Relaxed structures: V2O5

The amount of N in V2O5 was varied, by putting it in place of one O atom (site 1 of 3) in cells of 42 and 14 atoms. In each cell the atoms and the lattice relaxed.

V2O5 (Fdd2), relaxed in r2SCAN50:
{"group": "Fdd2", "cell": {"a": 9.889, "b": 19.673, "c": 5.669}, "sites": [["O", "8a", 0, 0, 0.8978], ["O", "16b", 0.0951, 0.1295, 0.0513], ["O", "16b", 0.1229, 0.4291, 0.7347], ["V", "16b", 0.0479, 0.42, 0.501]]}

N substituting for O (site 1 of 3) in V2O5 (Fdd2), 3.33% N, spin-polarized, relaxed in r2SCAN (doubtful: the cells may differ in a second way, such as a distortion that only some of them made, so their differences needn't come from the stated change):
42
Lattice="-9.9561 -1.0058 0 4.9781 0.5029 -8.4592 -5.9781 -10.0984 0" pbc="T T T"
O 0.156 -6.95 -8.292
O -6.135 -3.148 -8.292
O -7.967 -5.552 -8.163
V -1.344 -7.864 -8.15
V -4.634 -2.234 -8.15
O -4.978 -0.503 -8.138
V -8.674 -6.96 -7.345
V -7.26 -4.145 -7.345
O -2.088 -7.47 -6.815
O -3.89 -2.629 -6.815
O -7.391 -7.994 -6.692
O 1.413 -2.104 -6.692
O -9.465 -6.397 -6.104
O -6.469 -4.707 -6.104
O -4.775 -7.444 -5.542
O -1.203 -2.655 -5.542
O -2.989 -5.049 -5.405
V -6.304 -8.309 -5.34
V 0.326 -1.789 -5.34
N 0 0 -5.241
V -3.645 -6.474 -4.58
V -2.333 -3.624 -4.58
O -6.952 -7.962 -3.936
O -2.339 -7.493 -3.933
O -8.983 -3.142 -3.936
O -3.639 -2.605 -3.933
O -4.441 -5.933 -3.331
O -1.537 -4.166 -3.331
O -9.777 -7.962 -2.65
O -6.157 -3.142 -2.65
V -11.291 -8.866 -2.54
O -7.967 -5.552 -2.498
V -4.643 -2.238 -2.54
O -4.978 -0.503 -2.525
V -8.658 -6.973 -1.689
V -7.276 -4.131 -1.689
O -12.058 -8.474 -1.215
O -3.876 -2.63 -1.215
O -7.362 -8.005 -1.061
O -8.572 -3.099 -1.061
O -9.453 -6.435 -0.439
O -6.482 -4.669 -0.439

N substituting for O (site 1 of 3) in V2O5 (Fdd2), 3.33% N, spin-polarized, relaxed in PBEsol (doubtful: the cells may differ in a second way, such as a distortion that only some of them made, so their differences needn't come from the stated change):
42
Lattice="-10.0108 -0.9541 0 5.0054 0.4771 -8.5563 -5.9565 -10.1186 0" pbc="T T T"
V -1.257 -7.905 -8.258
O 0.263 -7.016 -8.332
O -6.22 -3.103 -8.332
V -4.7 -2.213 -8.258
O -5.005 -0.477 -8.293
O -7.984 -5.536 -8.191
V -8.632 -6.973 -7.377
V -7.335 -4.099 -7.377
O -2.021 -7.538 -6.921
O -3.935 -2.58 -6.921
O -7.317 -7.98 -6.751
O 1.36 -2.139 -6.751
O -9.433 -6.446 -6.122
O -6.534 -4.626 -6.122
O -4.678 -7.509 -5.587
O -1.279 -2.61 -5.587
O -2.978 -5.059 -5.481
V -6.23 -8.339 -5.408
V 0.273 -1.779 -5.408
N 0 0 -5.31
V -3.563 -6.507 -4.642
V -2.393 -3.612 -4.642
O -6.875 -7.996 -3.99
O -2.218 -7.469 -3.995
O -3.738 -2.65 -3.995
O 0.918 -2.122 -3.99
O -4.374 -5.988 -3.39
O -1.583 -4.131 -3.39
O -9.713 -7.988 -2.654
O -6.254 -3.085 -2.654
V -11.25 -8.856 -2.603
V -4.717 -2.216 -2.603
O -5.005 -0.477 -2.636
O -7.984 -5.536 -2.519
V -8.608 -6.98 -1.699
V -7.359 -4.093 -1.699
O -12.029 -8.486 -1.274
O -3.938 -2.586 -1.274
O -7.273 -7.96 -1.075
O -8.694 -3.112 -1.075
O -9.417 -6.466 -0.444
O -6.551 -4.607 -0.444

N substituting for O (site 1 of 3) in V2O5 (Fdd2), 3.33% N, spin-polarized, relaxed in r2SCAN+rVV10:
42
Lattice="-9.8512 -1.0378 0 4.9256 0.5189 -8.237 -5.9529 -10.0455 0" pbc="T T T"
O 0.043 -6.867 -8.151
O -5.996 -3.179 -8.151
O -7.902 -5.542 -8.012
V -1.423 -7.81 -7.914
V -4.529 -2.236 -7.914
O -4.926 -0.519 -7.847
V -8.663 -6.925 -7.209
V -7.141 -4.158 -7.209
O -2.14 -7.379 -6.572
O -3.813 -2.667 -6.572
O -7.444 -8.013 -6.523
O 1.491 -2.032 -6.523
O -9.445 -6.333 -5.974
O -6.359 -4.751 -5.974
O -4.837 -7.371 -5.455
O -1.116 -2.674 -5.455
O -2.976 -5.023 -5.284
V -6.333 -8.271 -5.188
V 0.381 -1.774 -5.188
N 0 0 -5.053
V -3.695 -6.428 -4.485
V -2.258 -3.617 -4.485
O -6.97 -7.904 -3.78
O -2.456 -7.513 -3.815
O -8.834 -3.179 -3.78
O -3.497 -2.532 -3.815
O -4.484 -5.869 -3.239
O -1.468 -4.177 -3.239
O -9.794 -7.9 -2.636
O -6.01 -3.183 -2.636
O -7.902 -5.542 -2.463
V -11.27 -8.846 -2.44
V -4.534 -2.237 -2.44
O -4.926 -0.519 -2.372
V -8.66 -6.936 -1.672
V -7.144 -4.148 -1.672
O -12.022 -8.427 -1.111
O -3.782 -2.656 -1.111
O -7.433 -8.037 -1.023
O -8.371 -3.046 -1.023
O -9.446 -6.371 -0.426
O -6.358 -4.712 -0.426

N substituting for O (site 1 of 3) in V2O5 (Fdd2), 3.33% N, spin-polarized, relaxed in r2SCAN50 (doubtful: the cells may differ in a second way, such as a distortion that only some of them made, so their differences needn't come from the stated change):
42
Lattice="-9.8497 -0.8782 0 4.9249 0.4391 -8.4779 -5.7937 -10.0096 0" pbc="T T T"
O 0.26 -6.947 -8.264
O -6.053 -3.063 -8.264
O -4.925 -0.439 -8.335
V -1.216 -7.868 -8.217
V -4.578 -2.141 -8.217
O -7.822 -5.444 -8.078
V -8.509 -6.849 -7.296
V -7.134 -4.039 -7.296
O -1.934 -7.59 -6.894
O -3.86 -2.42 -6.894
O -7.221 -7.848 -6.671
O 1.428 -2.162 -6.671
O -9.295 -6.332 -6.09
O -6.348 -4.556 -6.09
O -4.629 -7.356 -5.51
O -1.165 -2.653 -5.51
V -6.132 -8.229 -5.372
V 0.338 -1.78 -5.372
O -2.897 -5.005 -5.325
N 0 0 -5.347
V -3.531 -6.422 -4.528
V -2.262 -3.588 -4.528
O -6.75 -7.949 -3.995
O 0.957 -2.06 -3.995
O -2.217 -7.406 -3.927
O -3.577 -2.603 -3.927
O -4.308 -5.928 -3.305
O -1.486 -4.082 -3.305
O -4.925 -0.439 -2.712
V -11.051 -8.743 -2.599
O -9.563 -7.839 -2.632
O -6.08 -3.049 -2.632
V -4.592 -2.145 -2.599
O -7.822 -5.444 -2.436
V -8.483 -6.865 -1.659
V -7.161 -4.023 -1.659
O -11.78 -8.46 -1.282
O -3.863 -2.428 -1.282
O -7.177 -7.851 -1.053
O -8.466 -3.037 -1.053
O -9.27 -6.372 -0.444
O -6.373 -4.516 -0.444

N substituting for O (site 1 of 3) in V2O5 (Fdd2), 10% N, spin-polarized, relaxed in r2SCAN (doubtful):
14
Lattice="4.9987 0.5216 -2.8033 4.9987 0.5216 2.8033 -1.0328 -9.6139 -2.8033" pbc="T T T"
O 3.019 -6.982 -3.888
O 5.441 -4.844 -3.322
O 3.789 -2.154 -2.708
O 1.983 -4.546 -2.557
V 8.645 -6.777 -2.507
V 5.319 -1.272 -2.507
N 4.999 0.522 -2.439
V 1.267 -5.945 -1.732
V 2.699 -3.147 -1.732
O 5.945 -1.588 -1.085
O 2.536 -6.969 -1.023
O 1.43 -2.123 -1.023
O 3.523 -3.727 -0.519
O 5.175 -6.417 0.095

N substituting for O (site 1 of 3) in V2O5 (Fdd2), 10% N, spin-polarized, relaxed in PBEsol (doubtful: the cells may differ in a second way, such as a distortion that only some of them made, so their differences needn't come from the stated change):
14
Lattice="5.0332 0.517 -2.8354 5.0332 0.517 2.8354 -1.0338 -9.5878 -2.8354" pbc="T T T"
O 3.08 -6.977 -3.955
O 5.54 -4.872 -3.363
O 3.748 -2.108 -2.706
O 2 -4.535 -2.585
V 8.763 -6.773 -2.543
V 5.303 -1.264 -2.543
N 5.033 0.517 -2.47
V 1.339 -5.953 -1.747
V 2.66 -3.118 -1.747
O 5.952 -1.576 -1.119
O 2.64 -6.936 -1.04
O 1.359 -2.135 -1.04
O 3.492 -3.682 -0.527
O 5.285 -6.445 0.129

N substituting for O (site 1 of 3) in V2O5 (Fdd2), 10% N, spin-polarized, relaxed in r2SCAN+rVV10:
14
Lattice="4.953 0.5291 -2.7138 4.953 0.5291 2.7138 -1.043 -9.5636 -2.7138" pbc="T T T"
O 2.976 -6.93 -3.675
O 5.3 -4.745 -3.233
O 3.816 -2.158 -2.698
O 1.955 -4.517 -2.53
V 8.503 -6.725 -2.407
V 5.313 -1.252 -2.407
N 4.953 0.529 -2.329
V 1.179 -5.887 -1.713
V 2.731 -3.148 -1.713
O 2.378 -6.956 -0.957
O 1.533 -2.079 -0.957
O 5.887 -1.575 -0.962
O 3.563 -3.761 -0.519
O 5.047 -6.347 0.016

N substituting for O (site 1 of 3) in V2O5 (Fdd2), 10% N, spin-polarized, relaxed in HSE06 (doubtful: the cells may differ in a second way, such as a distortion that only some of them made, so their differences needn't come from the stated change):
14
Lattice="5.0147 0.4196 -2.9033 5.0147 0.4196 2.9033 -0.8238 -9.7674 -2.9033" pbc="T T T"
O 3.241 -7.329 -4.171
O 5.651 -5.249 -3.369
O 3.784 -2.263 -2.734
V 5.318 -1.377 -2.673
N 5.015 0.42 -2.699
O 2.095 -4.674 -2.468
V 1.465 -6.134 -1.699
V 2.726 -3.214 -1.699
O 5.965 -1.599 -1.268
O 2.804 -7.115 -1.078
O 1.387 -2.233 -1.078
O 3.555 -3.679 -0.465
V 3.887 -7.551 0.23
O 5.421 -6.665 0.169

N substituting for O (site 1 of 3) in V2O5 (Fdd2), 10% N, spin-polarized, relaxed in r2SCAN50 (doubtful: the cells may differ in a second way, such as a distortion that only some of them made, so their differences needn't come from the stated change):
14
Lattice="4.9445 0.4786 -2.7929 4.9445 0.4786 2.7929 -0.9406 -9.5967 -2.7929" pbc="T T T"
O 3.085 -7.069 -3.931
O 5.439 -4.945 -3.293
O 3.762 -2.196 -2.672
V 8.63 -6.854 -2.526
O 2.002 -4.559 -2.472
V 5.263 -1.307 -2.526
N 4.945 0.479 -2.519
V 1.305 -5.955 -1.685
V 2.699 -3.163 -1.685
O 5.863 -1.571 -1.138
O 2.578 -6.949 -1.008
O 1.425 -2.17 -1.008
O 3.509 -3.694 -0.501
O 5.187 -6.444 0.121
